Computed properties of Ag6Au2Al (Immm)

This crystal was built from Ag8Al (I4/mmm) by replacing 25% of the Ag by Au in an ordered pattern.

Structure relaxed by r2SCAN in our DFT code. Relaxed separately: PBEsol (our DFT code), the machine-learned potential PET-OMAD-S and vdW-DF2 (VASP).

Computing times, on virtual CPUs of a shared AMD EPYC server
Method | k-points | One run
r2SCAN (our DFT code) | 8×8×8 | 2.1 min on 1 CPU
PBEsol (our DFT code) | 8×8×8 | 72 s on 1 CPU
vdW-DF2 (VASP) | 8×8×8 | not given
r2SCAN+SOC (our DFT code) | 8×8×8 | 91 s on 4 CPUs
HSE06 (our DFT code) | 8×8×8 | 65 s on 16 CPUs
PET-OMAD-S | n/a | under 1 s on 1 CPU
One run is the wall time to compute the 9-atom cell from scratch, at fixed geometry with those k-points, plus any analysis of its bands, orbitals and charges, which differs between methods.

r2SCAN: This metal's shear constants change too much with the k-mesh or smearing to give. vdW-DF2 is the second nonlocal van der Waals functional, made for molecules. The density of states is a broadened average over interpolated bands, and can be 20% or more from the value at the Fermi level itself.

The crystal is orthorhombic (Immm). Its primitive cell in extended XYZ format, in Å:
9
Lattice="-4.2418 4.3142 2.0946 4.2418 -4.3142 2.0946 4.2418 4.3142 -2.0946" pbc="T T T"
Al 0 0 0
Ag 2.858 2.891 0
Ag 1.384 1.423 2.095
Ag 5.626 2.891 0
Ag -1.384 1.423 2.095
Ag 0 2.86 0
Ag 0 5.769 0
Au 2.751 0 0
Au 5.733 0 0

Property | r2SCAN | PBEsol | PET-OMAD-S | vdW-DF2
Formation energy (eV/atom) | −0.076 | −0.095 | −0.080 | −0.057
Volume per atom (Å³) | 17.04 | 16.51 | 16.48 | 19.73
Bulk modulus (GPa) | 117 | 131 | 122 | n/a
Density of states within 0.4 eV of E_F (states/eV per atom) | 0.26 | 0.28 | n/a | 0.30

It has no band gap in r2SCAN. It has none in HSE06 either.

At 0 K, PBEsol finds no imaginary vibration at the zone centre. Its r2SCAN energy of mixing from Ag8Al and Au8Al in the I4/mmm structure is −42 meV/atom.